Relaxed structures: Ag4CuAl3

Films of Ag4CuAl3 with (110) faces were cut to different thicknesses. Each has the bulk's composition, and bare surfaces. Indices refer to the conventional cell of the ordered crystal (P2/m). The in-plane lattice was held at the bulk's, and all atoms relaxed.

The (110) surface of Ag4CuAl3 (P2/m), 4.9 Å film, relaxed in r2SCAN:
16
Lattice="9.0467 0.0214 0 -0.0935 5.6477 0 0 0 17.2141" pbc="T T F"
Ag 1.999 5.564 7.05
Al 2.092 2.831 7.148
Ag 4.329 1.48 7.247
Al 8.821 4.281 7.343
Ag 8.851 1.42 7.393
Al 6.524 0.032 7.646
Ag 6.593 2.987 7.582
Cu 4.231 4.267 7.634
Cu 4.827 0.161 9.58
Ag 2.464 1.442 9.632
Al 2.533 4.397 9.568
Ag 0.206 3.009 9.821
Al 0.236 0.148 9.871
Ag 4.728 2.949 9.967
Al 6.965 1.598 10.066
Ag 6.965 4.513 10.164

The (110) surface of Ag4CuAl3 (P2/m), 4.9 Å film, relaxed in PBEsol:
16
Lattice="8.9866 -0.0007 0 -0.1066 5.6027 0 0 0 17.2141" pbc="T T F"
Al 2.09 2.776 7.112
Ag 1.979 5.491 7.056
Ag 4.303 1.443 7.283
Al 8.755 4.206 7.339
Ag 8.8 1.373 7.403
Ag 6.551 2.933 7.617
Cu 4.205 4.216 7.614
Al 6.48 0.017 7.656
Cu 4.781 0.155 9.6
Ag 2.435 1.438 9.597
Al 2.506 4.354 9.558
Ag 0.186 2.998 9.811
Al 0.231 0.166 9.875
Ag 4.683 2.928 9.931
Al 6.896 1.595 10.102
Ag 6.901 4.483 10.158

The (110) surface of Ag4CuAl3 (P2/m), 7.4 Å film, relaxed in r2SCAN:
24
Lattice="9.0467 0.0214 0 -0.0935 5.6477 0 0 0 19.6718" pbc="T T F"
Al 7.265 0.081 7.288
Ag 0.533 1.448 7.328
Ag 7.293 3.015 7.293
Ag 5.064 1.475 7.429
Al 2.858 2.874 7.443
Al 0.483 4.285 7.381
Ag 2.738 5.572 7.421
Cu 5.028 4.358 7.614
Al 6.75 1.562 9.748
Al 0.054 0.114 9.836
Cu 4.577 0.125 9.836
Ag 0.007 2.938 9.836
Ag 4.53 2.949 9.836
Ag 6.77 4.482 9.81
Ag 2.29 1.416 9.862
Al 2.311 4.336 9.924
Cu 4.033 1.54 12.057
Al 6.202 3.024 12.229
Ag 3.996 4.423 12.243
Ag 6.323 0.326 12.25
Al 8.577 1.613 12.291
Ag 8.527 4.449 12.344
Al 1.889 0.169 12.384
Ag 1.768 2.882 12.379

The (110) surface of Ag4CuAl3 (P2/m), 7.4 Å film, relaxed in PBEsol:
24
Lattice="8.9866 -0.0007 0 -0.1066 5.6027 0 0 0 19.6718" pbc="T T F"
Al 6.965 0.059 6.935
Ag 7.007 2.954 6.962
Ag 0.289 1.421 7.346
Al 0.23 4.236 7.336
Ag 4.79 1.433 7.389
Cu 4.769 4.292 7.567
Al 2.602 2.81 7.704
Ag 2.458 5.509 7.789
Al 6.707 1.565 9.383
Ag 6.738 4.427 9.459
Al 0.053 0.113 9.836
Cu 4.546 0.113 9.836
Ag 0 2.915 9.836
Ag 4.493 2.914 9.836
Ag 2.248 1.402 10.213
Al 2.279 4.263 10.289
Ag 6.529 0.319 11.883
Al 6.384 3.018 11.968
Cu 4.217 1.537 12.105
Al 8.756 1.592 12.335
Ag 4.196 4.396 12.283
Ag 8.697 4.408 12.326
Al 2.127 0.167 12.737
Ag 1.979 2.874 12.71

The (110) surface of Ag4CuAl3 (P2/m), 9.8 Å film, relaxed in r2SCAN:
32
Lattice="9.0467 0.0214 0 -0.0935 5.6477 0 0 0 22.1296" pbc="T T F"
Al 6.833 0.042 6.817
Ag 6.891 2.997 6.792
Ag 0.129 1.453 7.268
Al 0.09 4.265 7.261
Ag 4.673 1.466 7.409
Cu 4.657 4.321 7.603
Al 2.46 2.856 7.807
Ag 2.32 5.589 7.899
Al 6.836 1.573 9.214
Ag 6.869 4.445 9.331
Al 0.15 0.113 9.742
Cu 4.65 0.109 9.811
Ag 0.112 2.919 9.835
Ag 4.623 2.896 9.896
Ag 2.374 1.394 10.415
Al 2.403 4.321 10.364
Ag 6.784 0.325 11.715
Al 6.661 3.046 11.766
Ag 4.441 4.471 12.234
Cu 4.507 1.61 12.319
Ag 8.952 4.448 12.295
Al 9.007 1.606 12.387
Ag 2.195 2.922 12.799
Al 2.321 0.146 12.916
Ag 6.744 1.778 14.231
Al 6.604 4.511 14.323
Cu 4.407 3.046 14.527
Ag 4.484 0.253 14.721
Ag 9.029 0.266 14.861
Al 8.974 3.102 14.869
Al 2.324 1.677 15.313
Ag 2.173 4.37 15.338

The (110) surface of Ag4CuAl3 (P2/m), 9.8 Å film, relaxed in PBEsol:
32
Lattice="8.9866 -0.0007 0 -0.1066 5.6027 0 0 0 22.1296" pbc="T T F"
Al 6.704 0.007 6.75
Ag 6.776 2.928 6.757
Ag 0.062 1.405 7.288
Al 0.021 4.196 7.252
Ag 4.582 1.41 7.429
Cu 4.563 4.24 7.621
Al 2.385 2.771 7.859
Ag 2.233 5.5 7.967
Al 6.741 1.548 9.152
Ag 6.773 4.394 9.272
Al 0.12 0.099 9.742
Cu 4.582 0.087 9.818
Ag 0.063 2.889 9.837
Ag 4.555 2.846 9.909
Al 2.355 4.254 10.426
Ag 2.317 1.364 10.479
Ag 6.776 0.319 11.651
Al 6.631 3.032 11.704
Ag 4.431 4.44 12.221
Cu 4.51 1.597 12.312
Ag -0.063 4.398 12.293
Al -0.014 1.585 12.387
Ag 2.213 2.892 12.858
Al 2.351 0.136 12.978
Ag 6.753 1.786 14.163
Al 6.601 4.515 14.271
Cu 4.423 3.046 14.509
Ag 4.51 0.273 14.701
Ag 0.044 0.279 14.841
Al -0.021 3.09 14.878
Al 2.389 1.676 15.379
Ag 2.21 4.358 15.373

The (110) surface of Ag4CuAl3 (P2/m), 12.3 Å film, relaxed in r2SCAN:
40
Lattice="9.0467 0.0214 0 -0.0935 5.6477 0 0 0 24.5873" pbc="T T F"
Ag 6.898 3.016 6.741
Al 6.838 0.074 6.767
Al 0.1 4.302 7.238
Ag 0.142 1.481 7.255
Ag 4.674 1.483 7.392
Cu 4.655 4.349 7.575
Al 2.469 2.89 7.843
Ag 2.326 5.621 7.975
Al 6.82 1.572 9.156
Ag 6.865 4.459 9.256
Al 0.168 0.125 9.711
Cu 4.638 0.115 9.838
Ag 0.114 2.945 9.809
Ag 4.61 2.914 9.88
Ag 2.366 1.427 10.518
Al 2.42 4.332 10.454
Ag 6.857 0.293 11.646
Al 6.742 3.026 11.628
Al 0.057 1.584 12.294
Cu 4.581 1.594 12.294
Ag 0.01 4.407 12.294
Ag 4.534 4.418 12.294
Ag 2.304 2.895 12.941
Al 2.419 0.162 12.959
Ag 6.795 1.761 14.069
Al 6.647 4.505 14.134
Ag 4.551 0.274 14.707
Cu 4.523 3.073 14.75
Ag 0.001 0.222 14.778
Al 8.993 3.063 14.877
Ag 2.203 4.377 15.331
Al 2.341 1.616 15.431
Ag 6.742 3.215 16.613
Al 6.692 0.299 16.745
Cu 4.412 4.487 17.013
Ag 4.487 1.705 17.196
Ag -0.028 1.686 17.333
Al 8.967 4.534 17.35
Ag 2.263 0.173 17.846
Al 2.323 3.114 17.82

The (110) surface of Ag4CuAl3 (P2/m), 12.3 Å film, relaxed in PBEsol:
40
Lattice="8.9866 -0.0007 0 -0.1066 5.6027 0 0 0 24.5873" pbc="T T F"
Al 6.732 0.02 6.725
Ag 6.805 2.937 6.73
Al 0.053 4.217 7.24
Ag 0.091 1.416 7.281
Ag 4.605 1.413 7.41
Cu 4.582 4.252 7.592
Al 2.414 2.786 7.883
Ag 2.261 5.517 8.019
Al 6.745 1.543 9.112
Ag 6.789 4.399 9.228
Al 0.151 0.103 9.723
Cu 4.584 0.079 9.841
Ag 0.085 2.902 9.816
Ag 4.557 2.856 9.889
Al 2.382 4.251 10.495
Ag 2.329 1.385 10.557
Ag 6.809 0.283 11.606
Al 6.681 3.002 11.594
Al 0.053 1.571 12.294
Cu 4.546 1.57 12.294
Ag 0 4.372 12.294
Ag 4.493 4.372 12.294
Al 2.412 0.138 12.993
Ag 2.283 2.857 12.981
Ag 6.764 1.755 14.03
Al 6.604 4.493 14.092
Ag 4.535 0.285 14.698
Cu 4.508 3.062 14.746
Ag 0.021 0.239 14.772
Al -0.045 3.038 14.864
Ag 2.197 4.345 15.359
Al 2.348 1.598 15.475
Ag 6.725 3.226 16.568
Al 6.678 0.355 16.704
Cu 4.404 4.491 16.995
Ag 4.487 1.728 17.177
Ag 0.015 1.725 17.306
Al -0.054 4.527 17.348
Ag 2.288 0.204 17.857
Al 2.361 3.12 17.862
